Relaxed structures: Sc4HfN5

Films of Sc4HfN5 with (010) faces were cut to different thicknesses. Each has the bulk's composition, and bare surfaces. The in-plane lattice was held at the bulk's, and all atoms relaxed.

Sc4HfN5 (Immm), relaxed in PBEsol:
{"group": "Immm", "cell": {"a": 3.162, "b": 4.463, "c": 15.818}, "sites": [["Hf", "2a", 0, 0, 0], ["N", "2d", 0, 0.5, 0], ["N", "4j", 0, 0.5, 0.2001], ["N", "4j", 0, 0.5, 0.402], ["Sc", "4i", 0, 0, 0.2012], ["Sc", "4i", 0, 0, 0.3979]]}

The (010) surface of Sc4HfN5 (Immm), 4.5 Å film, relaxed in r2SCAN:
20
Lattice="15.9281 0 0 0 3.1832 0 0 0 15.2315" pbc="T T F"
N 3.193 0 6.538
N 12.735 0 6.538
Sc 1.644 1.592 6.491
Sc 14.284 1.592 6.491
N 0 0 6.562
N 6.417 0 6.564
N 9.511 0 6.564
Sc 4.777 1.592 6.559
Hf 7.964 1.592 6.631
Sc 11.151 1.592 6.559
Hf 0 0 8.6
Sc 3.187 0 8.673
Sc 6.32 0 8.74
Sc 9.608 0 8.74
Sc 12.741 0 8.673
N 1.547 1.592 8.667
N 4.771 1.592 8.693
N 7.964 1.592 8.67
N 11.157 1.592 8.693
N 14.381 1.592 8.667

The (010) surface of Sc4HfN5 (Immm), 4.5 Å film, relaxed in PBEsol:
20
Lattice="15.8181 0 0 0 3.1618 0 0 0 15.2315" pbc="T T F"
N 0 0 6.542
N 3.173 0 6.527
N 12.646 0 6.527
Sc 1.633 1.581 6.514
Sc 14.186 1.581 6.514
N 6.368 0 6.55
N 9.45 0 6.55
Sc 4.743 1.581 6.573
Hf 7.909 1.581 6.646
Sc 11.075 1.581 6.573
Hf 0 0 8.586
Sc 3.166 0 8.658
Sc 6.276 0 8.718
Sc 9.542 0 8.718
Sc 12.652 0 8.658
N 1.541 1.581 8.681
N 4.736 1.581 8.704
N 7.909 1.581 8.689
N 11.082 1.581 8.704
N 14.277 1.581 8.681

The (010) surface of Sc4HfN5 (Immm), 6.7 Å film, relaxed in r2SCAN:
30
Lattice="15.9281 0 0 0 3.1832 0 0 0 17.463" pbc="T T F"
N 0 0 6.543
N 3.19 0 6.5
N 6.425 0 6.484
N 9.503 0 6.484
N 12.738 0 6.5
Sc 1.613 1.592 6.529
Sc 4.751 1.592 6.547
Sc 11.177 1.592 6.547
Sc 14.316 1.592 6.529
Hf 7.964 1.592 6.62
Hf 0 0 8.732
Sc 3.193 0 8.732
Sc 6.31 0 8.732
Sc 9.618 0 8.732
Sc 12.735 0 8.732
N 1.563 1.592 8.732
N 4.767 1.592 8.732
N 7.964 1.592 8.732
N 11.161 1.592 8.732
N 14.365 1.592 8.732
Hf 7.964 1.592 10.843
N 0 0 10.92
Sc 1.613 1.592 10.934
Sc 4.751 1.592 10.916
Sc 11.177 1.592 10.916
Sc 14.316 1.592 10.934
N 3.19 0 10.963
N 6.425 0 10.979
N 9.503 0 10.979
N 12.738 0 10.963

The (010) surface of Sc4HfN5 (Immm), 6.7 Å film, relaxed in PBEsol:
30
Lattice="15.8181 0 0 0 3.1618 0 0 0 17.463" pbc="T T F"
N 3.168 0 6.514
N 6.373 0 6.493
N 9.445 0 6.493
N 12.651 0 6.514
Sc 1.6 1.581 6.547
Sc 14.218 1.581 6.547
N 0 0 6.55
Sc 4.719 1.581 6.565
Hf 7.909 1.581 6.631
Sc 11.099 1.581 6.565
Hf 0 0 8.732
Sc 3.169 0 8.732
Sc 6.268 0 8.732
Sc 9.55 0 8.732
Sc 12.649 0 8.732
N 1.559 1.581 8.732
N 4.735 1.581 8.732
N 7.909 1.581 8.732
N 11.083 1.581 8.732
N 14.259 1.581 8.732
Hf 7.909 1.581 10.832
N 0 0 10.913
N 3.168 0 10.949
N 12.651 0 10.949
Sc 1.6 1.581 10.916
Sc 4.719 1.581 10.898
Sc 11.099 1.581 10.898
Sc 14.218 1.581 10.916
N 6.373 0 10.97
N 9.445 0 10.97

The (010) surface of Sc4HfN5 (Immm), 8.9 Å film, relaxed in r2SCAN:
40
Lattice="15.9281 0 0 0 3.1832 0 0 0 19.6945" pbc="T T F"
N 0 0 6.539
N 3.198 0 6.491
N 6.43 0 6.486
N 9.498 0 6.486
N 12.73 0 6.491
Sc 1.612 1.592 6.527
Sc 4.748 1.592 6.541
Sc 11.18 1.592 6.541
Sc 14.316 1.592 6.527
Hf 7.964 1.592 6.611
Hf 0 0 8.714
Sc 3.196 0 8.723
Sc 6.319 0 8.744
Sc 9.609 0 8.744
Sc 12.732 0 8.723
N 1.563 1.592 8.706
N 4.775 1.592 8.701
N 7.964 1.592 8.698
N 11.153 1.592 8.701
N 14.365 1.592 8.706
N 0 0 10.997
N 3.189 0 10.994
N 6.401 0 10.989
N 9.527 0 10.989
N 12.739 0 10.994
Sc 1.645 1.592 10.95
Sc 4.768 1.592 10.971
Hf 7.964 1.592 10.981
Sc 11.16 1.592 10.971
Sc 14.283 1.592 10.95
Hf 0 0 13.083
Sc 3.216 0 13.154
Sc 6.352 0 13.168
Sc 9.576 0 13.168
Sc 12.712 0 13.154
N 1.534 1.592 13.208
N 4.766 1.592 13.204
N 7.964 1.592 13.155
N 11.162 1.592 13.204
N 14.394 1.592 13.208

The (010) surface of Sc4HfN5 (Immm), 8.9 Å film, relaxed in PBEsol:
40
Lattice="15.8181 0 0 0 3.1618 0 0 0 19.6945" pbc="T T F"
N 3.174 0 6.512
N 6.377 0 6.502
N 9.441 0 6.502
N 12.644 0 6.512
N 0 0 6.554
Sc 1.6 1.581 6.551
Sc 4.716 1.581 6.564
Hf 7.909 1.581 6.629
Sc 11.102 1.581 6.564
Sc 14.218 1.581 6.551
Hf 0 0 8.725
Sc 3.173 0 8.732
Sc 12.645 0 8.732
N 1.559 1.581 8.713
N 4.743 1.581 8.71
N 7.909 1.581 8.707
N 11.075 1.581 8.71
N 14.259 1.581 8.713
Sc 6.277 0 8.752
Sc 9.542 0 8.752
Sc 1.632 1.581 10.942
Sc 14.186 1.581 10.942
N 0 0 10.988
N 3.166 0 10.985
N 6.35 0 10.981
N 9.468 0 10.981
N 12.652 0 10.985
Sc 4.736 1.581 10.962
Hf 7.909 1.581 10.969
Sc 11.083 1.581 10.962
Hf 0 0 13.066
Sc 3.193 0 13.13
Sc 6.309 0 13.144
Sc 9.509 0 13.144
Sc 12.625 0 13.13
N 7.909 1.581 13.141
N 1.532 1.581 13.192
N 4.735 1.581 13.183
N 11.083 1.581 13.183
N 14.287 1.581 13.192
